Relaxed structures: Pt5SSe7Te2

The amount of Cl in Pt5SSe7Te2 was varied, by putting it in place of one Se atom (site 7 of 7) in cells of 30 and 15 atoms. In each cell the atoms and the lattice relaxed.

Cl substituting for Se (site 7 of 7) in Pt5SSe7Te2 (Cm), 7.14% Cl, relaxed in PBE+D3(BJ) (VASP):
30
Lattice="-0.0002 7.6062 0.0022 3.0898 -0.0023 -7.6657 -7.8911 -1.9033 -6.7884" pbc="T T T"
Se -3.818 -0.002 -10.816
Se -3.815 3.799 -10.818
Pt -2.226 1.898 -10.284
Pt -2.205 5.701 -10.299
Se -0.648 -0.003 -9.721
Se -0.652 3.798 -9.726
Te -6.769 1.902 -9.111
Te -6.722 5.705 -9.113
Pt -5.013 0.048 -8.567
Pt -5.012 3.754 -8.568
Se 1.334 1.897 -8.146
Se 1.34 5.706 -8.149
Se -3.377 1.899 -8.032
Cl -3.301 5.694 -8.006
Pt 2.967 3.802 -7.651
Pt 2.972 -0.002 -7.648
S -1.274 0.013 -6.307
S -1.269 3.787 -6.316
Te -6.244 0 -6.21
Te -6.242 3.8 -6.209
Pt 0.209 1.901 -5.872
Pt 0.204 5.702 -5.886
Se 1.8 -0.005 -5.397
Se 1.805 3.803 -5.404
Se -4.082 1.899 -4.84
Se -4.094 5.707 -4.803
Pt -2.507 3.801 -4.255
Pt -2.505 -0.001 -4.243
Se -0.95 1.91 -3.626
Se -0.946 5.691 -3.634

Cl substituting for Se (site 7 of 7) in Pt5SSe7Te2 (Cm), 14.3% Cl, relaxed in PBE+D3(BJ) (VASP):
15
Lattice="0 3.7966 0 -3.0603 0 7.7048 7.9242 1.8983 6.8661" pbc="T T T"
Se 1.009 1.898 3.65
Pt 2.616 3.797 4.191
Se 4.171 1.898 4.789
Te -1.943 3.797 5.354
Pt -0.222 1.898 5.89
Se 6.157 3.797 6.384
Cl 1.492 3.797 6.482
Pt 7.797 1.898 6.865
S 3.577 1.898 8.246
Te -1.41 1.898 8.26
Pt 5.06 3.797 8.667
Se 6.66 1.898 9.128
Se 0.755 3.797 9.732
Pt 2.34 1.898 10.299
Se 3.913 3.797 10.925
